Relaxed structures: CdTe

In CdTe, every Te atom was replaced by S or Se. Each began in the structure of CdTe, and the atoms and the lattice relaxed within its symmetry.

CdTe (Fm-3m), unstable to distortion according to a learned potential, relaxed in WC (SIESTA):
{"group": "Fm-3m", "cell": {"a": 5.979}, "sites": [["Cd", "4a", 0, 0, 0], ["Te", "4b", 0, 0, 0.5]]}

CdSe (Fm-3m), relaxed in r2SCAN (GPAW):
{"group": "Fm-3m", "cell": {"a": 5.68}, "sites": [["Cd", "4a", 0, 0, 0], ["Se", "4b", 0, 0, 0.5]]}
